Crystal record: ScCuOTe (R-3m)

This crystal was modelled from ScCuOS (R-3m) by replacing S by Te.

r2SCAN: meta-GGA DFT (VASP), gave the structure
HSE06: hybrid DFT (VASP), at the r2SCAN geometry
PBEsol: plane-wave DFT (VASP), relaxed for itself
SevenNet-0: machine-learned potential, relaxed for itself

Computing times, on virtual CPUs of a shared Intel Xeon server
Method | k-points | One run
r2SCAN (VASP) | 12×12×12 | 4.8 min on 12 CPUs
PBEsol (VASP) | 12×12×12 | 3.6 min on 4 CPUs
TASK (VASP) | 12×12×12 | 43 min on 6 CPUs
HSE06 (VASP) | 7×7×7 | 3.3 h on 16 CPUs
SevenNet-0 | n/a | under 1 s on 1 CPU
One run is the wall time to compute the 8-atom cell from scratch, at fixed geometry with those k-points, plus any analysis of its bands, orbitals and charges, which differs between methods.

Spin-orbit coupling is left out of the properties listed below, though the crystal holds Te. The density of states is a broadened average over interpolated bands, and can be 20% or more from the value at the Fermi level itself.

The crystal is trigonal (R-3m). Its primitive cell in extended XYZ format, in Å:
8
Lattice="1.9262 3.3362 0 -1.9262 3.3362 0 0 -2.2242 10.587" pbc="T T T"
O 0 0 9.786
O 0 4.448 0.801
Te 0 0 3.314
Te 0 4.448 7.273
Sc 0 2.224 1.239
Sc 0 2.224 9.348
Cu 0 0 5.925
Cu 0 4.448 4.661

At 0 K, SevenNet-0 finds no imaginary vibration in a supercell of 32 atoms.

Band gap (eV): r2SCAN gives 0.08, HSE06 gives 0.56, PBEsol gives 0.00
Formation energy (eV/atom): r2SCAN gives −1.773, PBEsol gives −1.642, SevenNet-0 gives −1.636
Volume per atom (Å³): r2SCAN gives 17.01, PBEsol gives 16.51, SevenNet-0 gives 17.45
Bulk modulus (GPa): SevenNet-0 gives 82
Density of states at E_F (states/eV per atom): PBEsol gives 0.16